Relaxed structures: SrAg2SeTe

Biaxial strain was applied to SrAg2SeTe in the (10-10) plane. Positive strain is tensile. The atoms and the rest of the lattice relaxed, so that the only stress is the imposed one.

SrAg2SeTe (P3m1), relaxed in PBEsol (our DFT code):
{"group": "P3m1", "cell": {"a": 4.502, "c": 7.355}, "sites": [["Ag", "1a", 0, 0, 0.0015], ["Ag", "1b", "1/3", "2/3", 0.2432], ["Se", "1b", "1/3", "2/3", 0.8741], ["Sr", "1c", "2/3", "1/3", 0.6512], ["Te", "1a", 0, 0, 0.384]]}

SrAg2SeTe (P3m1), relaxed in LDA (Quantum ESPRESSO):
{"group": "P3m1", "cell": {"a": 4.443, "c": 7.276}, "sites": [["Ag", "1a", 0, 0, 0.0008], ["Ag", "1b", "1/3", "2/3", 0.2401], ["Se", "1b", "1/3", "2/3", 0.8748], ["Sr", "1c", "2/3", "1/3", 0.6521], ["Te", "1a", 0, 0, 0.3861]]}

SrAg2SeTe (P3m1), relaxed in rev-vdW-DF2 (CP2K):
{"group": "P3m1", "cell": {"a": 4.593, "c": 7.491}, "sites": [["Ag", "1a", 0, 0, 0.0062], ["Ag", "1b", "1/3", "2/3", 0.2376], ["Se", "1b", "1/3", "2/3", 0.8682], ["Sr", "1c", "2/3", "1/3", 0.6519], ["Te", "1a", 0, 0, 0.3901]]}

SrAg2SeTe (P3m1), -3% biaxial strain in the (10-10) plane, relaxed in HSE06 (our DFT code):
{"group": "Cm", "cell": {"a": 8.159, "b": 4.45, "c": 7.263, "beta": 90.2}, "sites": [["Ag", "2a", 0.0083, 0, 0.0017], ["Ag", "2a", 0.3199, 0, 0.7521], ["Se", "2a", 0.339, 0, 0.1298], ["Sr", "2a", 0.1693, 0.5, 0.3496], ["Te", "2a", 0.4968, 0.5, 0.6129]]}

SrAg2SeTe (P3m1), -3% biaxial strain in the (10-10) plane, relaxed in PBEsol (our DFT code):
{"group": "Cm", "cell": {"a": 8.044, "b": 4.367, "c": 7.135, "beta": 90.98}, "sites": [["Ag", "2a", 0.0179, 0, 0.9939], ["Ag", "2a", 0.3095, 0, 0.2498], ["Se", "2a", 0.3458, 0, 0.8739], ["Sr", "2a", 0.17, 0.5, 0.6514], ["Te", "2a", 0.4902, 0.5, 0.3849]]}

SrAg2SeTe (P3m1), -3% biaxial strain in the (10-10) plane, relaxed in r2SCAN (our DFT code):
{"group": "Cm", "cell": {"a": 8.146, "b": 4.43, "c": 7.286, "beta": 90.45}, "sites": [["Ag", "2a", 0.0139, 0, 0.0004], ["Ag", "2a", 0.3137, 0, 0.2447], ["Se", "2a", 0.3427, 0, 0.8709], ["Sr", "2a", 0.1697, 0.5, 0.6513], ["Te", "2a", 0.4934, 0.5, 0.3867]]}

SrAg2SeTe (P3m1), -3% biaxial strain in the (10-10) plane, relaxed in rev-vdW-DF2 (CP2K):
{"group": "Cm", "cell": {"a": 8.218, "b": 4.455, "c": 7.267, "beta": 90.89}, "sites": [["Ag", "2a", 0.0157, 0, 0.9987], ["Ag", "2a", 0.3104, 0, 0.2439], ["Se", "2a", 0.3456, 0, 0.8683], ["Sr", "2a", 0.1701, 0.5, 0.6523], ["Te", "2a", 0.4916, 0.5, 0.3906]]}

SrAg2SeTe (P3m1), -1.5% biaxial strain in the (10-10) plane, relaxed in HSE06 (our DFT code):
{"group": "Cm", "cell": {"a": 8.05, "b": 4.519, "c": 7.375, "beta": 90.2}, "sites": [["Ag", "2a", 0.0034, 0, 0.9991], ["Ag", "2a", 0.3273, 0, 0.7542], ["Se", "2a", 0.3357, 0, 0.1291], ["Sr", "2a", 0.168, 0.5, 0.3497], ["Te", "2a", 0.4989, 0.5, 0.6139]]}

SrAg2SeTe (P3m1), -1.5% biaxial strain in the (10-10) plane, relaxed in PBEsol (our DFT code):
{"group": "Cm", "cell": {"a": 7.921, "b": 4.435, "c": 7.245, "beta": 90.82}, "sites": [["Ag", "2a", 0.0114, 0, 0.9976], ["Ag", "2a", 0.3184, 0, 0.2466], ["Se", "2a", 0.3415, 0, 0.874], ["Sr", "2a", 0.1686, 0.5, 0.6512], ["Te", "2a", 0.4934, 0.5, 0.3845]]}

SrAg2SeTe (P3m1), -1.5% biaxial strain in the (10-10) plane, relaxed in r2SCAN (our DFT code):
{"group": "Cm", "cell": {"a": 8.026, "b": 4.499, "c": 7.398, "beta": 90.21}, "sites": [["Ag", "2a", 0.0071, 0, 0.0039], ["Ag", "2a", 0.3233, 0, 0.2417], ["Se", "2a", 0.3382, 0, 0.871], ["Sr", "2a", 0.1682, 0.5, 0.6512], ["Te", "2a", 0.4967, 0.5, 0.3862]]}

SrAg2SeTe (P3m1), -1.5% biaxial strain in the (10-10) plane, relaxed in rev-vdW-DF2 (CP2K):
{"group": "Cm", "cell": {"a": 8.084, "b": 4.524, "c": 7.379, "beta": 90.57}, "sites": [["Ag", "2a", 0.0088, 0, 0.0024], ["Ag", "2a", 0.3205, 0, 0.2408], ["Se", "2a", 0.3404, 0, 0.8681], ["Sr", "2a", 0.1685, 0.5, 0.652], ["Te", "2a", 0.4952, 0.5, 0.3905]]}

SrAg2SeTe (P3m1), +1.5% biaxial strain in the (10-10) plane, relaxed in HSE06 (our DFT code):
{"group": "Cm", "cell": {"a": 7.846, "b": 4.657, "c": 7.6, "beta": 90.38}, "sites": [["Ag", "2a", 0.338, 0, 0.2417], ["Ag", "2a", 0.4982, 0.5, 0.0058], ["Se", "2a", 0.3317, 0, 0.8725], ["Sr", "2a", 0.1654, 0.5, 0.6502], ["Te", "2a", 0.0002, 0, 0.3838]]}

SrAg2SeTe (P3m1), +1.5% biaxial strain in the (10-10) plane, relaxed in PBEsol (our DFT code):
{"group": "Cm", "cell": {"a": 7.688, "b": 4.57, "c": 7.465, "beta": 90.61}, "sites": [["Ag", "2a", 0.0019, 0, 0.9955], ["Ag", "2a", 0.1624, 0.5, 0.7596], ["Se", "2a", 0.168, 0.5, 0.125], ["Sr", "2a", 0.3345, 0, 0.3489], ["Te", "2a", 0.4999, 0.5, 0.6172]]}

SrAg2SeTe (P3m1), +1.5% biaxial strain in the (10-10) plane, relaxed in r2SCAN (our DFT code):
{"group": "Cm", "cell": {"a": 7.802, "b": 4.636, "c": 7.624, "beta": 90.43}, "sites": [["Ag", "2a", 0.3385, 0, 0.2358], ["Ag", "2a", 0.4976, 0.5, 0.0106], ["Se", "2a", 0.3313, 0, 0.872], ["Sr", "2a", 0.1654, 0.5, 0.651], ["Te", "2a", 0.0005, 0, 0.3845]]}

SrAg2SeTe (P3m1), +1.5% biaxial strain in the (10-10) plane, relaxed in rev-vdW-DF2 (CP2K):
{"group": "Cm", "cell": {"a": 7.837, "b": 4.662, "c": 7.604, "beta": 90.09}, "sites": [["Ag", "2a", 0.3418, 0, 0.2347], ["Ag", "2a", 0.4948, 0.5, 0.0097], ["Se", "2a", 0.3292, 0, 0.8686], ["Sr", "2a", 0.1652, 0.5, 0.6517], ["Te", "2a", 0.0023, 0, 0.3891]]}

SrAg2SeTe (P3m1), +3% biaxial strain in the (10-10) plane, relaxed in HSE06 (our DFT code):
{"group": "Cm", "cell": {"a": 7.748, "b": 4.726, "c": 7.712, "beta": 90.8}, "sites": [["Ag", "2a", 0.0029, 0, 0.9914], ["Ag", "2a", 0.1579, 0.5, 0.7603], ["Se", "2a", 0.1698, 0.5, 0.1271], ["Sr", "2a", 0.3359, 0, 0.3499], ["Te", "2a", 0.0001, 0, 0.6174]]}

SrAg2SeTe (P3m1), +3% biaxial strain in the (10-10) plane, relaxed in PBEsol (our DFT code):
{"group": "Cm", "cell": {"a": 7.579, "b": 4.637, "c": 7.576, "beta": 91.2}, "sites": [["Ag", "2a", 0.0038, 0, 0.992], ["Ag", "2a", 0.1574, 0.5, 0.7627], ["Se", "2a", 0.1698, 0.5, 0.1243], ["Sr", "2a", 0.336, 0, 0.3489], ["Te", "2a", 0.4997, 0.5, 0.6183]]}

SrAg2SeTe (P3m1), +3% biaxial strain in the (10-10) plane, relaxed in r2SCAN (our DFT code):
{"group": "Cm", "cell": {"a": 7.697, "b": 4.704, "c": 7.737, "beta": 90.95}, "sites": [["Ag", "2a", 0.0035, 0, 0.9859], ["Ag", "2a", 0.1571, 0.5, 0.7672], ["Se", "2a", 0.1704, 0.5, 0.1276], ["Sr", "2a", 0.3359, 0, 0.349], ["Te", "2a", 0.4998, 0.5, 0.6164]]}

SrAg2SeTe (P3m1), +3% biaxial strain in the (10-10) plane, relaxed in LDA (Quantum ESPRESSO):
{"group": "Cm", "cell": {"a": 7.47, "b": 4.576, "c": 7.494, "beta": 91.13}, "sites": [["Ag", "2a", 0.3442, 0, 0.234], ["Ag", "2a", 0.4942, 0.5, 0.0075], ["Se", "2a", 0.3293, 0, 0.8766], ["Sr", "2a", 0.1641, 0.5, 0.652], ["Te", "2a", 0.0016, 0, 0.3838]]}

SrAg2SeTe (P3m1), +3% biaxial strain in the (10-10) plane, relaxed in rev-vdW-DF2 (CP2K):
{"group": "Cm", "cell": {"a": 7.723, "b": 4.731, "c": 7.717, "beta": 90.71}, "sites": [["Ag", "2a", 0.0066, 0, 0.9868], ["Ag", "2a", 0.1534, 0.5, 0.7683], ["Se", "2a", 0.1728, 0.5, 0.1311], ["Sr", "2a", 0.3362, 0, 0.3481], ["Te", "2a", 0.4978, 0.5, 0.6118]]}

SrAg2SeTe (P3m1), +3% biaxial strain in the (10-10) plane, other dimensions held, relaxed in HSE06 (our DFT code):
{"group": "Cm", "cell": {"a": 7.947, "b": 4.726, "c": 7.712, "beta": 90.0}, "sites": [["Ag", "2a", 0.339, 0, 0.7579], ["Ag", "2a", 0.4982, 0.5, 0.9927], ["Se", "2a", 0.3308, 0, 0.1273], ["Sr", "2a", 0.165, 0.5, 0.3498], ["Te", "2a", 0.0003, 0, 0.6184]]}

SrAg2SeTe (P3m1), +3% biaxial strain in the (10-10) plane, other dimensions held, relaxed in PBEsol (our DFT code):
{"group": "Cm", "cell": {"a": 7.798, "b": 4.637, "c": 7.576, "beta": 90.0}, "sites": [["Ag", "2a", 0.3416, 0, 0.7593], ["Ag", "2a", 0.4954, 0.5, 0.9944], ["Se", "2a", 0.3294, 0, 0.1237], ["Sr", "2a", 0.1649, 0.5, 0.3488], ["Te", "2a", 0.0021, 0, 0.6199]]}

SrAg2SeTe (P3m1), +3% biaxial strain in the (10-10) plane, other dimensions held, relaxed in r2SCAN (our DFT code):
{"group": "Cm", "cell": {"a": 7.911, "b": 4.704, "c": 7.737, "beta": 90.0}, "sites": [["Ag", "2a", 0.0027, 0, 0.013], ["Ag", "2a", 0.1596, 0.5, 0.2348], ["Se", "2a", 0.1702, 0.5, 0.8723], ["Sr", "2a", 0.3351, 0, 0.6512], ["Te", "2a", 0.499, 0.5, 0.3826]]}

SrAg2SeTe (P3m1), +3% biaxial strain in the (10-10) plane, other dimensions held, relaxed in rev-vdW-DF2 (CP2K):
{"group": "Cm", "cell": {"a": 7.956, "b": 4.731, "c": 7.717, "beta": 90.0}, "sites": [["Ag", "2a", 0.0035, 0, 0.012], ["Ag", "2a", 0.1581, 0.5, 0.234], ["Se", "2a", 0.1713, 0.5, 0.8688], ["Sr", "2a", 0.3353, 0, 0.6519], ["Te", "2a", 0.4984, 0.5, 0.3872]]}
